Relaxed structures from a DFT study of interstitial Al in MoSe2 (P63/mmc)

They can include metastable forms and reference structures, such as a clean host or a free molecule. Learned potentials proposed many of the starting structures, and made any amorphous part.

A periodic cell (AlMo18Se36, charge +3), relaxed in r2SCAN+rVV10:
55
Lattice="9.916 0 0 4.958 8.5875 0 0 0 13.0926" pbc="T T T"
Al 4.949 8.572 0.045
Se 1.646 0.953 1.705
Se 4.963 0.955 1.679
Se 8.277 0.964 1.699
Se 3.308 3.82 1.677
Se 6.618 3.821 1.675
Se 9.921 3.834 1.69
Se 4.971 6.688 1.703
Se 8.279 6.677 1.691
Se 11.569 6.681 1.688
Mo 3.323 1.915 3.33
Mo 6.59 1.911 3.333
Mo 4.953 4.749 3.332
Mo 8.256 4.766 3.349
Mo 11.579 4.769 3.348
Mo 9.92 7.64 3.346
Mo 9.916 1.928 3.358
Mo 6.628 7.623 3.359
Mo 13.212 7.628 3.352
Se 1.671 0.966 4.999
Se 4.962 0.969 5.005
Se 8.256 0.965 5
Se 3.322 3.812 5.005
Se 6.601 3.811 5.004
Se 9.923 3.828 5.011
Se 4.962 6.667 5
Se 8.277 6.679 5.012
Se 11.575 6.683 5.01
Se 3.306 1.909 8.174
Se 6.603 1.913 8.172
Se 9.917 1.922 8.183
Se 4.956 4.764 8.172
Se 8.277 4.778 8.179
Se 11.556 4.777 8.178
Se 6.623 7.628 8.182
Se 9.915 7.622 8.176
Se 13.208 7.627 8.184
Mo 1.668 0.964 9.831
Mo 4.96 0.95 9.837
Mo 8.254 0.968 9.825
Mo 3.3 3.823 9.835
Mo 6.622 3.826 9.834
Mo 4.964 6.667 9.824
Mo 8.287 6.679 9.849
Mo 9.925 3.838 9.851
Mo 11.553 6.674 9.851
Se 3.311 1.912 11.494
Se 6.601 1.914 11.493
Se 9.911 1.898 11.485
Se 4.957 4.759 11.492
Se 8.261 4.769 11.508
Se 11.569 4.769 11.505
Se 6.601 7.631 11.481
Se 9.915 7.634 11.504
Se 13.228 7.637 11.471

A periodic cell (AlMo18Se36, charge +1), relaxed in r2SCAN+rVV10:
55
Lattice="9.916 0 0 4.958 8.5875 0 0 0 13.0926" pbc="T T T"
Se 1.683 0.939 1.681
Se 4.963 0.928 1.669
Se 8.241 0.933 1.677
Se 3.318 3.785 1.669
Se 6.601 3.781 1.669
Se 9.916 3.793 1.661
Se 4.955 6.63 1.665
Se 8.269 6.641 1.662
Se 11.561 6.642 1.666
Mo 3.331 1.887 3.345
Mo 6.591 1.886 3.347
Mo 9.915 1.882 3.323
Mo 4.959 4.72 3.349
Mo 8.255 4.731 3.321
Mo 11.571 4.727 3.322
Mo 6.616 7.596 3.322
Mo 9.908 7.602 3.324
Mo 13.212 7.596 3.325
Se 1.659 0.925 4.977
Se 4.962 0.913 5
Se 8.266 0.925 4.981
Se 3.308 3.79 5
Se 6.609 3.785 4.998
Se 9.916 3.786 4.977
Se 8.263 6.643 4.979
Se 11.565 6.642 4.978
Se 4.962 6.65 4.98
Se 3.308 1.909 8.101
Se 6.61 1.908 8.1
Se 9.912 1.901 8.098
Se 4.958 4.765 8.102
Se 8.264 4.766 8.081
Se 11.566 4.761 8.079
Se 6.607 7.626 8.098
Se 9.912 7.638 8.079
Se 13.214 7.625 8.102
Mo 9.914 3.831 9.729
Mo 8.283 6.665 9.732
Mo 11.543 6.664 9.734
Mo 4.965 0.949 9.755
Mo 1.661 0.955 9.753
Mo 8.257 0.955 9.757
Mo 3.303 3.824 9.757
Mo 6.618 3.82 9.758
Mo 4.957 6.669 9.756
Se 3.312 1.909 11.413
Se 6.605 1.91 11.417
Se 9.918 1.922 11.413
Se 4.958 4.758 11.418
Se 8.272 4.77 11.41
Se 11.556 4.767 11.41
Se 6.632 7.618 11.402
Se 9.911 7.623 11.41
Se 13.191 7.613 11.398
Al 4.961 8.571 13.086

A periodic cell (AlMo18Se36, charge +2, atomic moments summing to 0.8 μB), relaxed in r2SCAN+rVV10:
55
Lattice="9.916 0 0 4.958 8.5875 0 0 0 13.0926" pbc="T T T"
Al 4.956 8.582 0.045
Se 1.669 0.965 1.716
Se 4.965 0.96 1.695
Se 8.259 0.966 1.711
Se 3.315 3.821 1.695
Se 6.612 3.819 1.693
Se 9.92 3.831 1.697
Se 4.964 6.672 1.708
Se 8.275 6.677 1.697
Se 11.566 6.679 1.699
Mo 3.328 1.919 3.36
Mo 6.593 1.917 3.363
Mo 9.917 1.92 3.36
Mo 4.959 4.75 3.365
Mo 8.257 4.766 3.356
Mo 11.575 4.765 3.356
Mo 6.622 7.627 3.36
Mo 9.915 7.638 3.356
Mo 13.213 7.629 3.36
Se 1.667 0.963 5.01
Se 4.965 0.959 5.025
Se 8.264 0.962 5.013
Se 3.316 3.819 5.026
Se 6.609 3.816 5.025
Se 9.921 3.824 5.016
Se 4.964 6.677 5.013
Se 8.271 6.679 5.017
Se 11.571 6.68 5.015
Se 3.308 1.911 8.167
Se 6.607 1.912 8.166
Se 9.915 1.914 8.169
Se 4.957 4.766 8.167
Se 8.269 4.774 8.158
Se 11.562 4.771 8.156
Se 6.615 7.629 8.17
Se 9.913 7.631 8.157
Se 13.212 7.628 8.173
Mo 1.665 0.962 9.822
Mo 4.964 0.952 9.827
Mo 8.257 0.965 9.822
Mo 3.303 3.826 9.827
Mo 6.621 3.825 9.827
Mo 9.92 3.839 9.818
Mo 4.962 6.671 9.822
Mo 8.285 6.673 9.82
Mo 11.55 6.671 9.823
Se 3.312 1.912 11.483
Se 6.603 1.913 11.485
Se 9.916 1.918 11.476
Se 4.958 4.76 11.486
Se 8.266 4.771 11.489
Se 11.563 4.769 11.488
Se 6.62 7.626 11.471
Se 9.913 7.63 11.488
Se 13.209 7.627 11.465

A periodic cell (AlMo38Se76, charge +3), relaxed in r2SCAN+rVV10:
115
Lattice="-11.5687 -8.5875 0 -13.2214 5.725 0 -6.6107 0 -13.0926" pbc="T T T"
Se -16.526 -7.631 -11.46
Se -24.797 -4.762 -11.467
Se -21.498 -4.753 -11.468
Se -18.174 -4.758 -11.467
Se -14.852 -4.751 -11.466
Se -26.418 -1.901 -11.469
Se -23.135 -1.907 -11.47
Se -19.83 -1.918 -11.466
Se -16.518 -1.916 -11.465
Se -13.215 -1.896 -11.465
Se -9.923 -1.91 -11.467
Se -21.488 0.933 -11.469
Se -18.17 0.93 -11.468
Se -24.777 0.961 -11.467
Se -14.883 0.955 -11.464
Se -11.593 0.963 -11.468
Se -8.259 0.957 -11.459
Se -19.829 3.819 -11.46
Se -16.516 3.812 -11.468
Mo -18.176 -6.661 -9.797
Mo -14.842 -6.661 -9.813
Mo -26.447 -3.807 -9.805
Mo -23.142 -3.809 -9.808
Mo -19.833 -3.824 -9.805
Mo -16.517 -3.823 -9.803
Mo -13.208 -3.805 -9.807
Mo -21.484 -0.962 -9.808
Mo -18.175 -0.966 -9.807
Mo -14.872 -0.952 -9.805
Mo -8.275 -0.96 -9.797
Mo -24.779 -0.949 -9.807
Mo -11.562 -0.941 -9.805
Mo -23.124 1.912 -9.806
Mo -19.829 1.875 -9.812
Mo -16.536 1.909 -9.804
Mo -13.232 1.916 -9.807
Mo -9.944 1.927 -9.813
Mo -18.163 4.764 -9.797
Se -16.51 -7.624 -8.157
Se -8.276 0.964 -8.157
Se -19.83 3.801 -8.157
Se -21.495 -4.77 -8.146
Se -18.175 -4.767 -8.139
Se -14.855 -4.768 -8.145
Se -11.557 -4.765 -8.146
Se -26.433 -1.895 -8.144
Se -23.135 -1.906 -8.142
Se -19.831 -1.915 -8.145
Se -16.52 -1.913 -8.144
Se -13.215 -1.899 -8.145
Se -9.916 -1.906 -8.14
Se -21.475 0.946 -8.145
Se -18.184 0.941 -8.144
Se -14.88 0.956 -8.145
Se -11.575 0.969 -8.145
Se -16.523 3.817 -8.14
Se -13.225 3.825 -8.145
Se -14.877 -6.679 -4.951
Se -21.484 -0.956 -4.951
Se -13.225 1.905 -4.952
Se -18.175 -6.687 -4.946
Se -11.571 -6.663 -4.935
Se -23.125 -3.826 -4.934
Se -19.825 -3.832 -4.947
Se -16.521 -3.818 -4.947
Se -13.216 -3.804 -4.947
Se -9.926 -3.808 -4.946
Se -18.185 -0.964 -4.947
Se -8.266 -0.956 -4.949
Se -4.967 -0.967 -4.948
Se -14.88 -0.95 -4.947
Se -11.57 -0.947 -4.946
Se -19.843 1.903 -4.945
Se -16.546 1.906 -4.947
Se -9.906 1.907 -4.946
Se -14.891 4.762 -4.934
Mo -13.236 -7.625 -3.294
Mo -21.457 -4.789 -3.278
Mo -18.168 -4.778 -3.285
Mo -14.864 -4.771 -3.287
Mo -8.277 -4.774 -3.286
Mo -11.571 -4.738 -3.279
Mo -23.126 -1.902 -3.294
Mo -19.838 -1.921 -3.287
Mo -16.528 -1.91 -3.287
Mo -13.225 -1.896 -3.284
Mo -9.916 -1.901 -3.284
Mo -6.622 -1.913 -3.284
Mo -18.192 0.943 -3.284
Mo -8.258 0.947 -3.283
Mo -4.953 0.945 -3.286
Mo -14.883 0.961 -3.288
Mo -11.568 0.962 -3.286
Mo -16.559 3.799 -3.278
Mo -13.223 3.798 -3.295
Se -14.884 -6.674 -1.623
Se -11.57 -6.681 -1.63
Se -23.14 -3.817 -1.632
Se -19.807 -3.825 -1.623
Se -16.517 -3.817 -1.627
Se -13.23 -3.792 -1.623
Se -9.913 -3.796 -1.622
Se -6.623 -3.823 -1.624
Se -21.477 -0.952 -1.624
Se -18.186 -0.967 -1.626
Se -8.266 -0.955 -1.621
Se -4.982 -0.961 -1.622
Se -14.883 -0.947 -1.627
Se -11.57 -0.944 -1.625
Se -16.548 1.889 -1.624
Se -13.226 1.896 -1.624
Se -9.903 1.891 -1.623
Se -6.603 1.9 -1.624
Se -14.875 4.77 -1.633
Al -13.225 5.719 0.001

A periodic cell (AlMo38Se76, charge +1), relaxed in r2SCAN+rVV10:
115
Lattice="-11.5687 -8.5875 0 -13.2214 5.725 0 -6.6107 0 -13.0926" pbc="T T T"
Se -23.135 -1.919 -11.452
Se -16.521 -1.927 -11.452
Se -13.216 -1.914 -11.452
Se -14.879 0.944 -11.453
Se -16.499 -7.628 -11.434
Se -24.793 -4.777 -11.448
Se -21.495 -4.775 -11.444
Se -18.177 -4.773 -11.446
Se -14.858 -4.775 -11.449
Se -26.429 -1.911 -11.445
Se -19.831 -1.927 -11.448
Se -9.923 -1.922 -11.448
Se -24.782 0.945 -11.448
Se -21.483 0.929 -11.447
Se -18.178 0.927 -11.448
Se -11.58 0.953 -11.447
Se -8.287 0.959 -11.432
Se -19.832 3.782 -11.438
Se -16.517 3.801 -11.448
Mo -18.178 -6.681 -9.783
Mo -14.84 -6.671 -9.762
Mo -26.443 -3.821 -9.787
Mo -23.14 -3.821 -9.787
Mo -19.834 -3.833 -9.785
Mo -16.517 -3.832 -9.789
Mo -13.214 -3.821 -9.789
Mo -24.781 -0.964 -9.787
Mo -21.485 -0.972 -9.789
Mo -18.173 -0.973 -9.79
Mo -14.872 -0.964 -9.793
Mo -11.567 -0.956 -9.789
Mo -8.27 -0.969 -9.784
Mo -23.13 1.896 -9.788
Mo -19.829 1.863 -9.766
Mo -16.532 1.893 -9.789
Mo -13.228 1.899 -9.79
Mo -9.946 1.916 -9.762
Mo -18.171 4.755 -9.785
Se -16.516 -7.641 -8.129
Se -21.493 -4.771 -8.115
Se -18.175 -4.779 -8.126
Se -14.859 -4.768 -8.118
Se -11.562 -4.777 -8.129
Se -26.425 -1.916 -8.117
Se -23.134 -1.919 -8.125
Se -19.827 -1.924 -8.131
Se -16.52 -1.923 -8.132
Se -13.217 -1.912 -8.132
Se -9.918 -1.918 -8.127
Se -21.487 0.93 -8.121
Se -18.173 0.927 -8.121
Se -14.878 0.943 -8.132
Se -11.585 0.948 -8.118
Se -8.27 0.948 -8.128
Se -19.831 3.797 -8.13
Se -16.524 3.803 -8.127
Se -13.226 3.808 -8.131
Se -18.175 -6.67 -4.962
Se -14.876 -6.665 -4.966
Se -11.57 -6.659 -4.963
Se -23.131 -3.811 -4.965
Se -19.815 -3.81 -4.975
Se -16.522 -3.805 -4.961
Se -13.228 -3.789 -4.972
Se -9.913 -3.793 -4.972
Se -18.183 -0.95 -4.961
Se -21.482 -0.944 -4.966
Se -14.881 -0.939 -4.961
Se -11.573 -0.938 -4.962
Se -8.266 -0.944 -4.967
Se -4.975 -0.947 -4.976
Se -19.839 1.915 -4.963
Se -16.541 1.906 -4.975
Se -13.226 1.917 -4.967
Se -9.907 1.908 -4.977
Se -14.884 4.778 -4.964
Mo -13.23 -7.617 -3.307
Mo -21.455 -4.778 -3.33
Mo -18.172 -4.761 -3.303
Mo -14.869 -4.756 -3.303
Mo -8.271 -4.759 -3.305
Mo -11.571 -4.726 -3.327
Mo -23.13 -1.893 -3.309
Mo -19.833 -1.907 -3.304
Mo -16.528 -1.898 -3.3
Mo -13.227 -1.889 -3.302
Mo -9.915 -1.891 -3.304
Mo -6.62 -1.899 -3.306
Mo -18.186 0.958 -3.304
Mo -14.884 0.97 -3.304
Mo -11.566 0.97 -3.308
Mo -8.261 0.959 -3.306
Mo -4.957 0.959 -3.306
Mo -16.56 3.808 -3.33
Mo -13.223 3.818 -3.31
Se -11.569 -6.644 -1.655
Se -23.114 -3.821 -1.661
Se -14.901 4.766 -1.658
Se -14.883 -6.664 -1.645
Se -19.821 -3.816 -1.646
Se -16.521 -3.806 -1.64
Se -13.222 -3.79 -1.645
Se -9.918 -3.792 -1.646
Se -6.618 -3.808 -1.645
Se -4.971 -0.951 -1.648
Se -21.477 -0.94 -1.645
Se -18.184 -0.948 -1.641
Se -14.88 -0.936 -1.64
Se -11.569 -0.935 -1.645
Se -8.265 -0.944 -1.64
Se -16.542 1.913 -1.644
Se -13.223 1.911 -1.647
Se -9.906 1.913 -1.648
Se -6.608 1.914 -1.645
Al -11.567 -8.587 0

A periodic cell (AlMo38Se76, charge +2, atomic moments summing to 0.8 μB), relaxed in r2SCAN+rVV10:
115
Lattice="-11.5687 -8.5875 0 -13.2214 5.725 0 -6.6107 0 -13.0926" pbc="T T T"
Se -24.795 -4.763 -11.458
Se -21.496 -4.758 -11.457
Se -18.176 -4.759 -11.458
Se -14.856 -4.756 -11.459
Se -26.424 -1.901 -11.458
Se -23.135 -1.907 -11.462
Se -19.831 -1.916 -11.458
Se -16.519 -1.914 -11.46
Se -13.216 -1.899 -11.459
Se -9.924 -1.91 -11.458
Se -21.486 0.938 -11.459
Se -18.174 0.935 -11.459
Se -24.78 0.959 -11.458
Se -14.881 0.956 -11.459
Se -11.586 0.964 -11.458
Se -16.516 3.813 -11.458
Se -16.512 -7.623 -11.449
Se -8.274 0.964 -11.447
Se -19.831 3.804 -11.449
Mo -18.177 -6.664 -9.791
Mo -14.842 -6.66 -9.789
Mo -26.445 -3.808 -9.797
Mo -23.141 -3.809 -9.798
Mo -19.833 -3.822 -9.796
Mo -16.518 -3.821 -9.797
Mo -13.212 -3.807 -9.799
Mo -24.781 -0.95 -9.798
Mo -21.485 -0.96 -9.799
Mo -18.174 -0.963 -9.799
Mo -14.872 -0.952 -9.8
Mo -8.273 -0.958 -9.792
Mo -11.565 -0.943 -9.797
Mo -23.128 1.911 -9.797
Mo -19.829 1.875 -9.79
Mo -16.533 1.908 -9.797
Mo -13.23 1.914 -9.799
Mo -9.944 1.927 -9.789
Mo -18.167 4.766 -9.793
Se -16.513 -7.626 -8.144
Se -21.493 -4.764 -8.131
Se -18.175 -4.766 -8.134
Se -14.858 -4.762 -8.132
Se -11.56 -4.765 -8.139
Se -26.43 -1.9 -8.131
Se -23.135 -1.906 -8.135
Se -19.829 -1.913 -8.139
Se -16.52 -1.911 -8.139
Se -13.217 -1.899 -8.139
Se -9.917 -1.906 -8.135
Se -21.481 0.945 -8.133
Se -18.178 0.941 -8.133
Se -14.879 0.955 -8.139
Se -11.58 0.964 -8.132
Se -8.272 0.963 -8.144
Se -19.83 3.805 -8.144
Se -16.524 3.816 -8.135
Se -13.226 3.823 -8.139
Se -18.175 -6.684 -4.954
Se -14.877 -6.677 -4.958
Se -19.821 -3.826 -4.961
Se -16.522 -3.817 -4.954
Se -13.223 -3.802 -4.96
Se -9.919 -3.806 -4.959
Se -21.484 -0.956 -4.958
Se -18.184 -0.962 -4.954
Se -14.881 -0.95 -4.954
Se -8.266 -0.955 -4.958
Se -4.971 -0.962 -4.962
Se -11.572 -0.949 -4.954
Se -19.84 1.904 -4.954
Se -16.543 1.9 -4.961
Se -13.226 1.905 -4.959
Se -9.907 1.902 -4.961
Se -11.57 -6.667 -4.949
Se -23.128 -3.824 -4.949
Se -14.887 4.764 -4.949
Mo -13.233 -7.627 -3.3
Mo -21.457 -4.789 -3.304
Mo -18.171 -4.775 -3.294
Mo -14.867 -4.769 -3.295
Mo -8.273 -4.772 -3.296
Mo -11.572 -4.737 -3.303
Mo -23.128 -1.903 -3.301
Mo -19.836 -1.918 -3.296
Mo -16.528 -1.91 -3.293
Mo -13.227 -1.899 -3.293
Mo -9.916 -1.901 -3.294
Mo -6.62 -1.911 -3.295
Mo -18.189 0.945 -3.294
Mo -8.26 0.948 -3.295
Mo -4.956 0.947 -3.296
Mo -14.883 0.959 -3.296
Mo -11.567 0.96 -3.297
Mo -16.559 3.798 -3.304
Mo -13.223 3.803 -3.301
Se -14.884 -6.674 -1.634
Se -11.569 -6.666 -1.643
Se -23.126 -3.825 -1.645
Se -19.815 -3.825 -1.635
Se -16.52 -3.817 -1.634
Se -13.227 -3.797 -1.634
Se -9.915 -3.8 -1.634
Se -6.62 -3.821 -1.635
Se -21.477 -0.951 -1.635
Se -18.185 -0.963 -1.634
Se -8.266 -0.955 -1.631
Se -4.977 -0.961 -1.635
Se -14.881 -0.947 -1.633
Se -11.57 -0.946 -1.635
Se -16.545 1.895 -1.634
Se -13.225 1.897 -1.635
Se -9.905 1.896 -1.635
Se -6.606 1.902 -1.635
Se -14.889 4.762 -1.645
Al -0.002 -0.003 0

A periodic cell (AlMo18Se36, charge +3), relaxed in r2SCAN+rVV10:
55
Lattice="9.916 0 0 4.958 8.5875 0 0 0 13.0926" pbc="T T T"
Se 1.659 0.956 1.56
Se 4.982 0.955 1.559
Se 8.276 0.966 1.589
Se 3.32 3.829 1.594
Se 6.642 3.831 1.561
Se 9.916 3.828 1.56
Se 4.983 6.707 1.56
Se 8.281 6.694 1.585
Se 11.576 6.707 1.558
Mo 3.319 1.848 3.21
Mo 6.609 1.925 3.23
Mo 9.938 1.923 3.229
Mo 5.027 4.814 3.208
Mo 8.276 4.773 3.235
Mo 11.522 4.816 3.209
Mo 6.617 7.648 3.235
Mo 9.937 7.648 3.234
Mo 13.233 7.627 3.229
Se 3.321 3.83 4.713
Se 1.663 0.958 4.893
Se 4.981 0.956 4.897
Se 8.278 0.966 4.88
Se 6.636 3.833 4.891
Se 9.922 3.83 4.891
Se 4.981 6.7 4.891
Se 8.282 6.694 4.891
Se 11.579 6.703 4.896
Al 3.315 3.826 7.029
Se 3.328 1.788 8.212
Se 6.647 1.914 8.212
Se 9.917 1.914 8.216
Se 5.077 4.847 8.231
Se 8.281 4.779 8.234
Se 11.474 4.856 8.216
Se 6.622 7.651 8.233
Se 9.942 7.652 8.223
Se 13.24 7.67 8.212
Mo 1.643 0.974 9.887
Mo 5.017 0.972 9.887
Mo 8.285 0.973 9.878
Mo 3.324 3.833 9.874
Mo 6.648 3.808 9.889
Mo 9.922 3.807 9.887
Mo 4.962 6.728 9.89
Mo 8.289 6.701 9.887
Mo 11.608 6.73 9.888
Se 3.327 1.927 11.524
Se 4.968 4.781 11.528
Se 8.284 4.782 11.547
Se 11.594 4.784 11.525
Se 6.627 7.653 11.548
Se 6.638 1.919 11.56
Se 9.928 1.919 11.558
Se 9.944 7.654 11.55
Se 13.24 7.659 11.562

A periodic cell (AlMo18Se36, charge +3), relaxed in HSE06:
55
Lattice="9.916 0 0 4.958 8.5875 0 0 0 13.0926" pbc="T T T"
Al 4.953 8.578 0.046
Se 1.638 0.948 1.718
Se 4.962 0.953 1.696
Se 8.286 0.955 1.711
Se 3.305 3.821 1.695
Se 6.619 3.822 1.691
Se 9.92 3.83 1.708
Se 4.968 6.699 1.712
Se 8.276 6.677 1.707
Se 11.568 6.68 1.706
Mo 3.322 1.915 3.321
Mo 6.593 1.912 3.324
Mo 4.954 4.752 3.323
Mo 8.259 4.767 3.344
Mo 11.575 4.769 3.343
Mo 9.919 7.637 3.342
Mo 9.916 1.923 3.355
Mo 6.625 7.624 3.355
Mo 13.211 7.628 3.35
Se 1.67 0.964 4.972
Se 4.962 0.97 4.974
Se 8.254 0.964 4.973
Se 3.322 3.811 4.973
Se 6.6 3.811 4.973
Se 9.921 3.825 4.986
Se 4.961 6.666 4.973
Se 8.274 6.679 4.986
Se 11.573 6.681 4.984
Se 3.306 1.91 8.199
Se 6.605 1.913 8.197
Se 9.918 1.925 8.209
Se 4.957 4.765 8.196
Se 8.278 4.779 8.21
Se 11.556 4.779 8.21
Se 6.625 7.628 8.209
Se 9.916 7.62 8.209
Se 13.208 7.627 8.211
Mo 1.666 0.964 9.832
Mo 4.96 0.953 9.841
Mo 8.254 0.968 9.828
Mo 3.304 3.822 9.84
Mo 6.619 3.823 9.839
Mo 4.964 6.666 9.827
Mo 9.924 3.837 9.86
Mo 8.285 6.678 9.859
Mo 11.556 6.675 9.862
Se 3.311 1.911 11.477
Se 6.603 1.914 11.476
Se 9.913 1.89 11.473
Se 4.959 4.761 11.476
Se 8.259 4.768 11.491
Se 11.573 4.769 11.488
Se 6.594 7.638 11.471
Se 9.916 7.638 11.487
Se 13.24 7.644 11.462

A periodic cell (AlMo18Se36, charge +2, net moment 1 μB), relaxed in HSE06:
55
Lattice="9.916 0 0 4.958 8.5875 0 0 0 13.0926" pbc="T T T"
Al 4.957 8.584 0.045
Se 1.663 0.961 1.732
Se 4.964 0.958 1.717
Se 8.264 0.961 1.727
Se 3.313 3.82 1.717
Se 6.612 3.819 1.714
Se 9.919 3.829 1.718
Se 4.962 6.678 1.723
Se 8.274 6.677 1.718
Se 11.565 6.678 1.72
Mo 3.326 1.918 3.356
Mo 6.595 1.917 3.358
Mo 9.917 1.919 3.359
Mo 4.959 4.752 3.36
Mo 8.259 4.767 3.356
Mo 11.573 4.766 3.355
Mo 6.621 7.627 3.359
Mo 9.915 7.636 3.355
Mo 13.213 7.629 3.359
Se 1.665 0.961 4.986
Se 4.963 0.96 4.998
Se 8.262 0.961 4.989
Se 3.315 3.818 4.999
Se 6.608 3.815 4.999
Se 9.92 3.822 4.993
Se 4.963 6.675 4.989
Se 8.269 6.679 4.994
Se 11.57 6.679 4.993
Se 3.308 1.911 8.19
Se 6.609 1.912 8.189
Se 9.916 1.915 8.193
Se 4.959 4.769 8.189
Se 8.27 4.775 8.183
Se 11.563 4.773 8.184
Se 6.616 7.63 8.194
Se 9.915 7.631 8.184
Se 13.213 7.629 8.197
Mo 1.665 0.962 9.823
Mo 4.964 0.954 9.827
Mo 8.258 0.964 9.823
Mo 3.306 3.825 9.827
Mo 6.619 3.823 9.827
Mo 9.919 3.838 9.823
Mo 4.962 6.671 9.823
Mo 8.283 6.674 9.824
Mo 11.552 6.672 9.827
Se 13.215 7.63 11.449
Se 3.313 1.913 11.463
Se 6.605 1.914 11.465
Se 9.917 1.912 11.46
Se 4.959 4.762 11.465
Se 8.266 4.771 11.468
Se 11.566 4.77 11.466
Se 6.615 7.631 11.456
Se 9.914 7.632 11.466

A periodic cell (AlMo18Se36, charge +1), relaxed in HSE06:
55
Lattice="9.916 0 0 4.958 8.5875 0 0 0 13.0926" pbc="T T T"
Se 1.682 0.938 1.703
Se 4.962 0.927 1.69
Se 8.24 0.932 1.699
Se 3.316 3.784 1.69
Se 6.6 3.78 1.691
Se 9.914 3.792 1.683
Se 4.954 6.628 1.687
Se 8.267 6.64 1.683
Se 11.56 6.641 1.688
Mo 3.331 1.887 3.345
Mo 6.591 1.886 3.347
Mo 9.916 1.882 3.323
Mo 4.96 4.72 3.349
Mo 8.255 4.731 3.321
Mo 11.571 4.727 3.322
Mo 6.616 7.596 3.322
Mo 9.908 7.602 3.324
Mo 13.212 7.596 3.325
Se 1.658 0.924 4.955
Se 4.96 0.913 4.979
Se 8.265 0.924 4.959
Se 3.307 3.789 4.978
Se 6.608 3.784 4.976
Se 9.915 3.785 4.955
Se 4.96 6.649 4.959
Se 8.262 6.642 4.957
Se 11.563 6.641 4.956
Se 3.31 1.91 8.123
Se 6.611 1.909 8.122
Se 9.913 1.902 8.12
Se 4.959 4.766 8.124
Se 8.265 4.767 8.102
Se 11.567 4.762 8.101
Se 6.609 7.627 8.12
Se 9.913 7.639 8.101
Se 13.216 7.626 8.123
Mo 9.914 3.831 9.729
Mo 8.282 6.665 9.732
Mo 11.543 6.664 9.734
Mo 4.965 0.949 9.755
Mo 1.661 0.955 9.753
Mo 8.257 0.955 9.757
Mo 3.303 3.824 9.757
Mo 6.618 3.82 9.758
Mo 4.957 6.669 9.756
Se 3.313 1.91 11.391
Se 6.606 1.911 11.395
Se 9.919 1.923 11.392
Se 4.959 4.759 11.396
Se 8.273 4.771 11.388
Se 11.557 4.768 11.388
Se 6.633 7.619 11.38
Se 9.912 7.624 11.389
Se 13.192 7.614 11.376
Al 4.961 8.571 13.086

A periodic cell (AlMo18Se36, charge +3), relaxed in DD-RSH-CAM:
55
Lattice="9.916 0 0 4.958 8.5875 0 0 0 13.0926" pbc="T T T"
Al 4.953 8.578 0.046
Se 1.639 0.948 1.72
Se 4.962 0.953 1.696
Se 8.285 0.956 1.714
Se 3.306 3.821 1.695
Se 6.619 3.822 1.692
Se 9.92 3.83 1.707
Se 4.968 6.698 1.714
Se 8.276 6.678 1.707
Se 11.568 6.68 1.706
Mo 3.322 1.915 3.323
Mo 6.592 1.912 3.326
Mo 4.954 4.751 3.325
Mo 8.258 4.767 3.345
Mo 11.576 4.769 3.344
Mo 9.919 7.638 3.343
Mo 9.916 1.924 3.356
Mo 6.625 7.624 3.356
Mo 13.211 7.627 3.351
Se 1.67 0.964 4.974
Se 4.962 0.97 4.978
Se 8.254 0.964 4.975
Se 3.322 3.811 4.977
Se 6.6 3.811 4.976
Se 9.921 3.826 4.987
Se 4.961 6.666 4.975
Se 8.274 6.679 4.987
Se 11.573 6.682 4.986
Se 3.306 1.909 8.197
Se 6.604 1.913 8.195
Se 9.918 1.924 8.207
Se 4.957 4.765 8.194
Se 8.278 4.779 8.206
Se 11.556 4.778 8.206
Se 6.625 7.628 8.207
Se 9.916 7.62 8.205
Se 13.208 7.627 8.209
Mo 1.667 0.964 9.831
Mo 4.96 0.953 9.84
Mo 8.254 0.969 9.826
Mo 3.303 3.822 9.839
Mo 6.62 3.824 9.838
Mo 4.964 6.666 9.826
Mo 9.924 3.838 9.858
Mo 8.286 6.678 9.856
Mo 11.555 6.675 9.859
Se 3.311 1.911 11.477
Se 6.603 1.914 11.476
Se 9.912 1.891 11.471
Se 4.958 4.761 11.476
Se 8.259 4.768 11.491
Se 11.572 4.769 11.488
Se 6.595 7.637 11.468
Se 9.916 7.637 11.486
Se 13.239 7.643 11.459

A periodic cell (AlMo18Se36, charge +2, net moment 1 μB), relaxed in DD-RSH-CAM:
55
Lattice="9.916 0 0 4.958 8.5875 0 0 0 13.0926" pbc="T T T"
Al 4.956 8.582 0.045
Se 1.668 0.964 1.737
Se 4.964 0.959 1.716
Se 8.258 0.965 1.732
Se 3.314 3.82 1.715
Se 6.611 3.818 1.714
Se 9.919 3.83 1.718
Se 4.963 6.671 1.728
Se 8.274 6.676 1.718
Se 11.565 6.678 1.72
Mo 3.328 1.919 3.36
Mo 6.593 1.917 3.363
Mo 9.917 1.92 3.36
Mo 4.959 4.75 3.365
Mo 8.257 4.766 3.356
Mo 11.575 4.765 3.356
Mo 6.622 7.627 3.36
Mo 9.915 7.638 3.356
Mo 13.213 7.629 3.36
Se 1.665 0.962 4.989
Se 4.964 0.958 5.004
Se 8.262 0.961 4.992
Se 3.315 3.818 5.005
Se 6.608 3.815 5.004
Se 9.92 3.823 4.995
Se 4.963 6.676 4.992
Se 8.27 6.678 4.996
Se 11.57 6.679 4.995
Se 3.309 1.911 8.188
Se 6.608 1.913 8.187
Se 9.916 1.915 8.19
Se 4.958 4.767 8.188
Se 8.27 4.775 8.178
Se 11.563 4.771 8.177
Se 6.617 7.629 8.19
Se 9.914 7.632 8.178
Se 13.213 7.629 8.194
Mo 1.665 0.962 9.822
Mo 4.964 0.952 9.827
Mo 8.257 0.965 9.822
Mo 3.303 3.826 9.827
Mo 6.621 3.825 9.827
Mo 9.92 3.839 9.818
Mo 4.962 6.67 9.822
Mo 8.285 6.673 9.82
Mo 11.55 6.671 9.823
Se 13.21 7.628 11.444
Se 3.314 1.913 11.463
Se 6.604 1.914 11.465
Se 9.917 1.919 11.455
Se 4.959 4.761 11.465
Se 8.267 4.772 11.469
Se 11.564 4.77 11.467
Se 6.621 7.627 11.45
Se 9.914 7.631 11.467
